ZnCdSi2As4 (I-4)

ZnCdSi2As4 was built from ZnSiP2 (I-42d) by replacing P by As, then replacing 50% of the Zn by Cd in an ordered pattern.

We optimised the atoms and lattice with plane-wave HSE06 in VASP, keeping the symmetry. For comparison we relaxed it with r2SCAN (VASP) and the machine-learned potential SevenNet-l3i5.

Computing times, on virtual CPUs of a shared Intel Xeon server
Method | k-points | One run
HSE06 (VASP) | 3×3×3 | not given
r2SCAN (VASP) | 6×6×6 | not given
GLLB-SC (GPAW) | 6×6×6 | 94 s on 2 CPUs
LMBJ (VASP) | 6×6×6 | not given
DD-RSH-CAM (VASP) | 4×4×4 | not given
SevenNet-l3i5 | n/a | under 1 s on 1 CPU
One run is the wall time to compute the 8-atom cell from scratch, at fixed geometry with those k-points, plus any analysis of its bands, orbitals and charges, which differs between methods. One run of DD-RSH-CAM (VASP) leaves out the run for its permittivity. Semilocal runs correct the energies, forces and stresses of HSE06 (VASP) for a coarse k-mesh, and a single run's time leaves them out.

The HSE06 k-mesh is coarse, which can put its gap about 0.05 eV off.

data_ZnCdSi2As4
_symmetry_space_group_name_H-M 'I-4'
_symmetry_Int_Tables_number 82
_cell_length_a 5.763
_cell_length_b 5.763
_cell_length_c 10.963
_cell_angle_alpha 90
_cell_angle_beta 90
_cell_angle_gamma 90
loop_
_atom_site_label
_atom_site_fract_x
_atom_site_fract_y
_atom_site_fract_z
Si1 0.5 0 0.25
Si2 0 0 0.5
As1 0.2601 0.2214 0.3797
Cd1 0 0.5 0.25
Zn1 0 0 0

Property | Method and value
Band gap (eV) | HSE06 gives 1.71, r2SCAN gives 1.30
Formation energy (eV/atom) | HSE06 gives −0.238, r2SCAN gives −0.231, SevenNet-l3i5 gives −0.161
Volume per atom (Å³) | HSE06 gives 22.75, r2SCAN gives 22.71, SevenNet-l3i5 gives 23.56
Bulk modulus (GPa) | SevenNet-l3i5 gives 61

In HSE06 the gap is direct; the valence edge is mainly As p; the conduction edge is mainly As s and Si s. Local-orbital LDA in the program PySCF disagrees on the band gap, giving 0.70 eV. PBEsol in the program Quantum ESPRESSO disagrees on the band gap, giving 0.80 eV.

At 0 K, PBEsol in the program VASP finds no imaginary vibration at the zone centre. Its HSE06 energy of mixing from ZnSiAs2 and CdSiAs2 in the I-42d structure is +10 meV/atom.